Relaxed structures: Ba2CdTeS6

Hydrostatic pressure was applied to Ba2CdTeS6. The atoms and the lattice relaxed at each pressure.

Ba2CdTeS6 (I4/m), unstable to distortion according to a learned potential, relaxed in PBEsol (GPAW):
{"group": "I4/m", "cell": {"a": 6.653, "c": 11.596}, "sites": [["Ba", "4d", 0, 0.5, 0.25], ["Cd", "2b", 0, 0, 0.5], ["S", "4e", 0, 0, 0.2308], ["S", "8h", 0.1286, 0.6312, 0.5], ["Te", "2a", 0, 0, 0]]}

Ba2CdTeS6 (I4/m), unstable to distortion according to a learned potential, relaxed in r2SCAN+D3(BJ) (GPAW) (doubtful: it relaxed to a cell whose proportions differ from the given one's by over 8%):
{"group": "I4/m", "cell": {"a": 6.869, "c": 10.699}, "sites": [["Ba", "4d", 0, 0.5, 0.25], ["Cd", "2b", 0, 0, 0.5], ["S", "4e", 0, 0, 0.2334], ["S", "8h", 0.1806, 0.3122, 0], ["Te", "2a", 0, 0, 0]]}

Ba2CdTeS6 (I4/m), unstable to distortion according to a learned potential, relaxed in LDA (SIESTA):
{"group": "I4/m", "cell": {"a": 6.645, "c": 11.486}, "sites": [["Ba", "4d", 0, 0.5, 0.25], ["Cd", "2b", 0, 0, 0.5], ["S", "4e", 0, 0, 0.2361], ["S", "8h", 0.1248, 0.6343, 0.5], ["Te", "2a", 0, 0, 0]]}

Ba2CdTeS6 (I4/m), at 1.5 GPa, relaxed in PBEsol (GPAW):
{"group": "I4/m", "cell": {"a": 6.604, "c": 11.425}, "sites": [["Ba", "4d", 0, 0.5, 0.25], ["Cd", "2b", 0, 0, 0.5], ["S", "4e", 0, 0, 0.233], ["S", "8h", 0.1321, 0.6331, 0.5], ["Te", "2a", 0, 0, 0]]}

Ba2CdTeS6 (I4/m), at 1.5 GPa, relaxed in LDA (SIESTA):
{"group": "I4/m", "cell": {"a": 6.599, "c": 11.347}, "sites": [["Ba", "4d", 0, 0.5, 0.25], ["Cd", "2b", 0, 0, 0.5], ["S", "4e", 0, 0, 0.2378], ["S", "8h", 0.127, 0.6356, 0.5], ["Te", "2a", 0, 0, 0]]}

Ba2CdTeS6 (I4/m), at 3 GPa, relaxed in PBEsol (GPAW):
{"group": "I4/m", "cell": {"a": 6.562, "c": 11.284}, "sites": [["Ba", "4d", 0, 0.5, 0.25], ["Cd", "2b", 0, 0, 0.5], ["S", "4e", 0, 0, 0.2347], ["S", "8h", 0.1344, 0.6345, 0.5], ["Te", "2a", 0, 0, 0]]}

Ba2CdTeS6 (I4/m), at 3 GPa, relaxed in LDA (SIESTA):
{"group": "I4/m", "cell": {"a": 6.559, "c": 11.231}, "sites": [["Ba", "4d", 0, 0.5, 0.25], ["Cd", "2b", 0, 0, 0.5], ["S", "4e", 0, 0, 0.2391], ["S", "8h", 0.1286, 0.6366, 0.5], ["Te", "2a", 0, 0, 0]]}

Ba2CdTeS6 (I4/m), at 4.5 GPa, relaxed in PBEsol (GPAW):
{"group": "I4/m", "cell": {"a": 6.525, "c": 11.162}, "sites": [["Ba", "4d", 0, 0.5, 0.25], ["Cd", "2b", 0, 0, 0.5], ["S", "4e", 0, 0, 0.236], ["S", "8h", 0.1358, 0.3637, 0], ["Te", "2a", 0, 0, 0]]}

Ba2CdTeS6 (I4/m), at 4.5 GPa, relaxed in r2SCAN+D3(BJ) (GPAW) (doubtful: it relaxed to a cell whose proportions differ from the given one's by over 8%):
{"group": "I4/m", "cell": {"a": 6.735, "c": 10.415}, "sites": [["Ba", "4d", 0, 0.5, 0.25], ["Cd", "2b", 0, 0, 0.5], ["S", "4e", 0, 0, 0.2367], ["S", "8h", 0.1811, 0.3122, 0], ["Te", "2a", 0, 0, 0]]}

Ba2CdTeS6 (I4/m), at 4.5 GPa, relaxed in LDA (SIESTA):
{"group": "I4/m", "cell": {"a": 6.522, "c": 11.129}, "sites": [["Ba", "4d", 0, 0.5, 0.25], ["Cd", "2b", 0, 0, 0.5], ["S", "4e", 0, 0, 0.2402], ["S", "8h", 0.1299, 0.6375, 0.5], ["Te", "2a", 0, 0, 0]]}
